Relaxed structures: PtCu2

In PtCu2, every Cu atom was replaced by Ni, Ag or Au. Each began in the structure of PtCu2, and the atoms and the lattice relaxed within its symmetry.

PtCu2 (I4/mmm), relaxed in PBE (VASP):
{"group": "I4/mmm", "cell": {"a": 2.812, "c": 10.032}, "sites": [["Cu", "4e", 0, 0, 0.3268], ["Pt", "2a", 0, 0, 0]]}

PtNi2 (I4/mmm), spin-polarized, relaxed in PBE (VASP):
{"group": "I4/mmm", "cell": {"a": 2.685, "c": 10.505}, "sites": [["Ni", "4e", 0, 0, 0.3254], ["Pt", "2a", 0, 0, 0]]}

PtAg2 (I4/mmm), relaxed in PBE (VASP):
{"group": "I4/mmm", "cell": {"a": 2.846, "c": 12.487}, "sites": [["Ag", "4e", 0, 0, 0.3359], ["Pt", "2a", 0, 0, 0]]}

PtAu2 (I4/mmm), relaxed in PBE (VASP):
{"group": "I4/mmm", "cell": {"a": 2.886, "c": 12.292}, "sites": [["Au", "4e", 0, 0, 0.3362], ["Pt", "2a", 0, 0, 0]]}

PtNi2 (I4/mmm), held on the lattice of PtCu2, spin-polarized, relaxed in PBE (VASP):
{"group": "I4/mmm", "cell": {"a": 2.812, "c": 10.033}, "sites": [["Ni", "4e", 0, 0, 0.324], ["Pt", "2a", 0, 0, 0]]}
